Relaxed structures: CaZnF4

Films of CaZnF4 with (010) faces were cut to different thicknesses. Each has the bulk's composition, and bare surfaces. Indices refer to the conventional cell of the ordered crystal (Cmmm). On the tetragonal axes of the simpler crystal in which Ca and Zn aren't told apart, (010) is of the type {110}. The in-plane lattice was held at the bulk's, and all atoms relaxed.

CaZnF4 (Cmmm), relaxed in PBEsol (Quantum ESPRESSO):
{"group": "Cmmm", "cell": {"a": 6.873, "b": 7.046, "c": 3.348}, "sites": [["Ca", "2a", 0, 0, 0], ["F", "4h", 0.2119, 0, 0.5], ["F", "4i", 0, 0.3182, 0], ["Zn", "2c", 0, 0.5, 0.5]]}

The (010) surface of CaZnF4 (Cmmm), 3.5 Å film, relaxed in PBEsol (Quantum ESPRESSO):
6
Lattice="6.8734 0 0 0 3.3476 0 0 0 15.5628" pbc="T T F"
F 0 0 6.557
Ca 3.437 0 7.781
Zn 0 1.674 7.781
F 2.104 1.674 7.781
F 4.77 1.674 7.781
F 0 0 9.006

The (010) surface of CaZnF4 (Cmmm), 7.1 Å film, relaxed in PBEsol (Quantum ESPRESSO):
12
Lattice="6.8734 0 0 0 3.3476 0 0 0 19.0923" pbc="T T F"
F 0 0 6.375
Zn 0 1.674 7.414
F 2.039 1.674 7.661
F 4.834 1.674 7.661
Ca 3.437 0 8.033
F 0 0 8.918
F 3.437 0 10.175
Ca 0 0 11.059
F 1.398 1.674 11.432
F 5.476 1.674 11.432
Zn 3.437 1.674 11.678
F 3.437 0 12.717

The (010) surface of CaZnF4 (Cmmm), 10.6 Å film, relaxed in PBEsol (Quantum ESPRESSO):
18
Lattice="6.8734 0 0 0 3.3476 0 0 0 22.6219" pbc="T T F"
F 0 0 6.528
Zn 0 1.674 7.601
F 2.05 1.674 7.636
F 4.823 1.674 7.636
Ca 3.437 0 7.866
F 0 0 9.065
F 3.437 0 10.033
Ca 0 0 11.311
F 1.48 1.674 11.311
Zn 3.437 1.674 11.311
F 5.394 1.674 11.311
F 3.437 0 12.589
F 0 0 13.557
Ca 3.437 0 14.756
Zn 0 1.674 15.021
F 2.05 1.674 14.986
F 4.823 1.674 14.986
F 0 0 16.094

The (010) surface of CaZnF4 (Cmmm), 14.1 Å film, relaxed in PBEsol (Quantum ESPRESSO):
24
Lattice="6.8734 0 0 0 3.3476 0 0 0 26.1514" pbc="T T F"
F 0 0 6.437
Zn 0 1.674 7.496
F 2.049 1.674 7.654
F 4.825 1.674 7.654
Ca 3.437 0 7.966
F 0 0 8.97
F 3.437 0 10.132
Ca 0 0 11.169
F 1.465 1.674 11.32
F 5.408 1.674 11.32
Zn 3.437 1.674 11.476
F 3.437 0 12.701
F 0 0 13.45
Zn 0 1.674 14.675
F 1.972 1.674 14.831
F 4.902 1.674 14.831
Ca 3.437 0 14.982
F 0 0 16.02
F 3.437 0 17.181
Ca 0 0 18.186
F 1.388 1.674 18.498
F 5.485 1.674 18.498
Zn 3.437 1.674 18.656
F 3.437 0 19.714
